Computed properties of SrMgPH (P-6m2)

This crystal was built from BaMgAsH (P3m1) by replacing As by P, then replacing Ba by Sr.

Structure relaxed by HSE06 in the program VASP. Also run on that structure: RPA@r2SCAN (VASP). Relaxed separately: r2SCAN (VASP).

Computing times, on virtual CPUs of a shared AMD EPYC server
Method | k-points | One run
HSE06 (VASP) | 4×4×4 | not given
r2SCAN (VASP) | 7×7×6 | not given
r2SCAN (Quantum ESPRESSO) | 7×7×6 | 4.7 min on 1 CPU
TASK (GPAW) | 7×7×6 | not given
DD-RSH-CAM (VASP) | 4×4×3 | not given
RPA@r2SCAN (VASP) | n/a | not given
HSE06+BSE (VASP) | 10×10×8 | not given
One run is the wall time to compute the 4-atom cell from scratch, at fixed geometry with those k-points, plus any analysis of its bands, orbitals and charges, which differs between methods. One run of DD-RSH-CAM (VASP) leaves out the run for its permittivity. Semilocal runs correct the energies, forces and stresses of HSE06 (VASP) for a coarse k-mesh, and a single run's time leaves them out. The time of a method with +BSE in its name includes its semilocal bands and screening, but not the run whose gap it borrows. The RPA's time for a cell covers about twenty starts of its program, on the primitive cell and several k-meshes, which count as one run.

The formation energy's elemental references include orthorhombic P. The RPA's numerical error is about 5 meV per atom in a crystal with a clear gap and 15 in one without, or at times three times that, so it doesn't resolve smaller differences. The HSE06 k-mesh is coarse, which can put its gap about 0.05 eV off. A review of the runs doubts the band gap, harmonic-mean hole mass, formation energy and volume per atom from HSE06 (VASP), r2SCAN (VASP), LDA (SIESTA), r2SCAN (Quantum ESPRESSO), TASK (GPAW), DD-RSH-CAM (VASP), RPA@r2SCAN (VASP) and PET-OMat-S, as the cell's symmetry or starting geometry may have kept it from a lower structure.

{"space_group": "P-6m2 (No. 187)", "abc_angstrom": [4.332, 4.332, 4.532], "angles": [90, 90, 120], "sites": [["H", "1a", 0, 0, 0], ["Mg", "1b", 0, 0, 0.5], ["P", "1d", 0.3333, 0.6667, 0.5], ["Sr", "1e", 0.6667, 0.3333, 0]]}

Sr has 3 H at 2.50 Å; Mg has 2 H at 2.27 and 3 P at 2.50 Å.

Property | HSE06 | r2SCAN | RPA@r2SCAN
Band gap (eV) | 2.32 | 2.04 | n/a
Formation energy (eV/atom) | −0.862 | −0.933 | −0.928
Volume per atom (Å³) | 18.42 | 18.47 | n/a
Harmonic-mean hole mass (m_e) | 0.40 | 0.42 | n/a

In HSE06 the gap is indirect; the valence edge is mainly P p and H s; the conduction edge is mainly Sr d and P s. Local-orbital LDA in the program SIESTA disagrees on the band gap, giving 1.32 eV. TASK in the program GPAW disagrees on the band gap, giving 2.99 eV. Excitons were added by the Bethe-Salpeter equation (HSE06+BSE, in VASP), on r2SCAN bands moved rigidly to the gap of HSE06. The equation's k-mesh and limited bands can put its refractive index 5% off, or 10% near the absorption edge. HSE06's gap is often 1 to 3 eV too narrow in a wide-gap crystal, and about 1 eV in a thin film, which puts the excitons too low by as much, and an index up to 15% too high. In HSE06+BSE, the mean refractive index at 589 nm is 3.13.

At 0 K, PBEsol in the program GPAW finds no imaginary vibration at the zone centre, though the machine-learned potential PET-OMat-S finds it unstable, with imaginary vibration at the zone centre (down to 84i cm⁻¹).